Relaxed structures: Co3ZnC

In Co3ZnC, every Zn atom was replaced by Mg, Al or Ag. Each began in the structure of Co3ZnC, and the atoms and the lattice relaxed within its symmetry.

Co3ZnC (Pm-3m), spin-polarized, relaxed in LDA (GPAW):
{"group": "Pm-3m", "cell": {"a": 3.657}, "sites": [["C", "1b", 0.5, 0.5, 0.5], ["Co", "3c", 0, 0.5, 0.5], ["Zn", "1a", 0, 0, 0]]}

Co3ZnC (Pm-3m), spin-polarized, relaxed in HSEsol (our DFT code) (doubtful):
{"group": "Pm-3m", "cell": {"a": 3.697}, "sites": [["C", "1b", 0.5, 0.5, 0.5], ["Co", "3c", 0, 0.5, 0.5], ["Zn", "1a", 0, 0, 0]]}

Co3ZnC (Pm-3m), spin-polarized, relaxed in HSE06 (our DFT code) (doubtful):
{"group": "Pm-3m", "cell": {"a": 3.819}, "sites": [["C", "1b", 0.5, 0.5, 0.5], ["Co", "3c", 0, 0.5, 0.5], ["Zn", "1a", 0, 0, 0]]}

Co3MgC (Pm-3m), spin-polarized, relaxed in LDA (GPAW):
{"group": "Pm-3m", "cell": {"a": 3.699}, "sites": [["C", "1b", 0.5, 0.5, 0.5], ["Co", "3c", 0, 0.5, 0.5], ["Mg", "1a", 0, 0, 0]]}

Co3MgC (Pm-3m), spin-polarized, relaxed in HSEsol (our DFT code) (doubtful):
{"group": "Pm-3m", "cell": {"a": 3.788}, "sites": [["C", "1b", 0.5, 0.5, 0.5], ["Co", "3c", 0, 0.5, 0.5], ["Mg", "1a", 0, 0, 0]]}

Co3AlC (Pm-3m), relaxed in LDA (GPAW):
{"group": "Pm-3m", "cell": {"a": 3.657}, "sites": [["Al", "1a", 0, 0, 0], ["C", "1b", 0.5, 0.5, 0.5], ["Co", "3c", 0, 0.5, 0.5]]}

Co3AlC (Pm-3m), relaxed in HSEsol (our DFT code):
{"group": "Pm-3m", "cell": {"a": 3.634}, "sites": [["Al", "1a", 0, 0, 0], ["C", "1b", 0.5, 0.5, 0.5], ["Co", "3c", 0, 0.5, 0.5]]}

Co3AgC (Pm-3m), spin-polarized, relaxed in LDA (GPAW):
{"group": "Pm-3m", "cell": {"a": 3.731}, "sites": [["Ag", "1a", 0, 0, 0], ["C", "1b", 0.5, 0.5, 0.5], ["Co", "3c", 0, 0.5, 0.5]]}

Co3AgC (Pm-3m), spin-polarized, relaxed in r2SCAN (VASP) (doubtful):
{"group": "Pm-3m", "cell": {"a": 3.839}, "sites": [["Ag", "1a", 0, 0, 0], ["C", "1b", 0.5, 0.5, 0.5], ["Co", "3c", 0, 0.5, 0.5]]}

Co3AgC (Pm-3m), spin-polarized, relaxed in HSEsol (our DFT code) (doubtful):
{"group": "Pm-3m", "cell": {"a": 3.841}, "sites": [["Ag", "1a", 0, 0, 0], ["C", "1b", 0.5, 0.5, 0.5], ["Co", "3c", 0, 0.5, 0.5]]}

Co3AgC (Pm-3m), spin-polarized, relaxed in HSE06 (our DFT code) (doubtful):
{"group": "Pm-3m", "cell": {"a": 3.889}, "sites": [["Ag", "1a", 0, 0, 0], ["C", "1b", 0.5, 0.5, 0.5], ["Co", "3c", 0, 0.5, 0.5]]}

Co3MgC (Pm-3m), held on the lattice of Co3ZnC, spin-polarized, relaxed in PBEsol (our DFT code):
{"group": "Pm-3m", "cell": {"a": 3.684}, "sites": [["C", "1b", 0.5, 0.5, 0.5], ["Co", "3c", 0, 0.5, 0.5], ["Mg", "1a", 0, 0, 0]]}

Co3MgC (Pm-3m), held on the lattice of Co3ZnC, spin-polarized, relaxed in LDA (GPAW):
{"group": "Pm-3m", "cell": {"a": 3.657}, "sites": [["C", "1b", 0.5, 0.5, 0.5], ["Co", "3c", 0, 0.5, 0.5], ["Mg", "1a", 0, 0, 0]]}

Co3MgC (Pm-3m), held on the lattice of Co3ZnC, spin-polarized, relaxed in r2SCAN (VASP) (doubtful):
{"group": "Pm-3m", "cell": {"a": 3.766}, "sites": [["C", "1b", 0.5, 0.5, 0.5], ["Co", "3c", 0, 0.5, 0.5], ["Mg", "1a", 0, 0, 0]]}

Co3MgC (Pm-3m), held on the lattice of Co3ZnC, spin-polarized, relaxed in HSEsol (our DFT code) (doubtful):
{"group": "Pm-3m", "cell": {"a": 3.697}, "sites": [["C", "1b", 0.5, 0.5, 0.5], ["Co", "3c", 0, 0.5, 0.5], ["Mg", "1a", 0, 0, 0]]}

Co3MgC (Pm-3m), held on the lattice of Co3ZnC, spin-polarized, relaxed in HSE06 (our DFT code) (doubtful):
{"group": "Pm-3m", "cell": {"a": 3.813}, "sites": [["C", "1b", 0.5, 0.5, 0.5], ["Co", "3c", 0, 0.5, 0.5], ["Mg", "1a", 0, 0, 0]]}
